Relaxed structures: PbZnSe2

Hydrostatic pressure was applied to PbZnSe2. The atoms and the lattice relaxed at each pressure.

PbZnSe2 (R3m), at 1.5 GPa, relaxed in PBEsol (GPAW):
{"group": "R3m", "cell": {"a": 4.008, "c": 24.168}, "sites": [["Pb", "3a", 0, 0, 0.0039], ["Se", "3a", 0, 0, 0.1395], ["Se", "3a", 0, 0, 0.6053], ["Zn", "3a", 0, 0, 0.5013]]}

PbZnSe2 (R3m), at 3 GPa, relaxed in PBEsol (GPAW):
{"group": "R3m", "cell": {"a": 3.962, "c": 23.957}, "sites": [["Pb", "3a", 0, 0, 0.0048], ["Se", "3a", 0, 0, 0.1388], ["Se", "3a", 0, 0, 0.605], ["Zn", "3a", 0, 0, 0.5015]]}

PbZnSe2 (R3m), at 4.5 GPa, relaxed in PBEsol (GPAW):
{"group": "R3m", "cell": {"a": 3.919, "c": 23.804}, "sites": [["Pb", "3a", 0, 0, 0.0055], ["Se", "3a", 0, 0, 0.1381], ["Se", "3a", 0, 0, 0.6048], ["Zn", "3a", 0, 0, 0.5017]]}
